Mg2Mn2As (Fmm2)

The starting structure is that of Pd2Cu2P (Ccc2), with Cu replaced by Mn, Pd replaced by Mg, and P replaced by As.

VASP relaxed the atoms and the lattice in PBE, with PBE PAW potentials (Mg, Mn_pv, As), a 520 eV cutoff, Gaussian smearing of 0.1 eV and 5×5×4 k-points along the computed cell's own vectors. The spins are collinear and spin–orbit coupling is left out, so no moment has an orbital part. An atom's moment is the part within a sphere round it, so the atoms' moments needn't add up to the cell's. In a test, such moments on V to Ni lay typically 0.2 to 0.4 μB from measured ordered moments. In a test, a search of spin orders like the one below ended with antiparallel spins for three in four known antiferromagnets, and with parallel ones for seven in eight ferromagnets.

Computing times, on virtual CPUs of a shared Intel Xeon server
Method | k-points | Work | Runs | Total CPU time
PBE (VASP) | 5×5×4 | 1 cell of 10 atoms, relaxed | 6 | 76 min
A total includes any relaxation, mostly from another method's geometry, and further runs for band edges, spin states, other properties or references, whose cells and meshes can differ.

A machine-learned potential finds that the relaxed structure, once disturbed, distorts and gains about 110 meV per atom or more. The PBE formation energy is against the pure elements, each relaxed by the same method, and has no fitted corrections. In a test on known compounds, such values lay typically 0.05 eV per atom from measured enthalpies, and over 0.18 in one case of ten.

The crystal is orthorhombic (Fmm2). Its 10-atom cell in JSON:
{"lattice_angstrom": [[3.4261, -4.2211, 0.0], [3.4261, 4.2211, 0.0], [0.0, 0.0, 6.2262]], "species": ["Mg", "Mg", "Mg", "Mg", "Mn", "Mn", "Mn", "Mn", "As", "As"], "fractional": [[0.8039, 0.6961, 0.65], [0.1961, 0.3039, 0.65], [0.3039, 0.1961, 0.15], [0.6961, 0.8039, 0.15], [0.8099, 0.3099, 0.3407], [0.1901, 0.6901, 0.3407], [0.3099, 0.8099, 0.8407], [0.6901, 0.1901, 0.8407], [0.0, 0.5, 0.0185], [0.5, 0.0, 0.5185]]}

Spin moments in μB, in the same order of atoms:
PBE: −0.04 −0.04 −0.04 −0.04 2.93 2.93 2.93 2.93 −0.10 −0.10

Property | Method and value
Net spin moment of the 10-atom cell | PBE gives 11.09 μB
Formation energy | PBE gives 0.077 eV/atom
Volume | PBE gives 18.01 Å³ per atom

In PBE the state given has parallel spins, and no gap or one of under 0.1 eV. Its spins started with sizes of 4 μB on Mn. The crystal was first relaxed from a start with parallel spins, and two other patterns of signs were then tried at that geometry. The first state is the one given. The nearest other had antiparallel spins that cancel, and lay 96 meV per atom of Mn above it. An order that wasn't tried may lie lower. The relaxation kept the symmetry of the atoms and their starting spins. Any distortions of under 0.02 Å were then averaged out. The crystal started in the space group Ccc2 and ended in Fmm2.

As the formation energy is positive, the crystal is unstable against its elements in this method.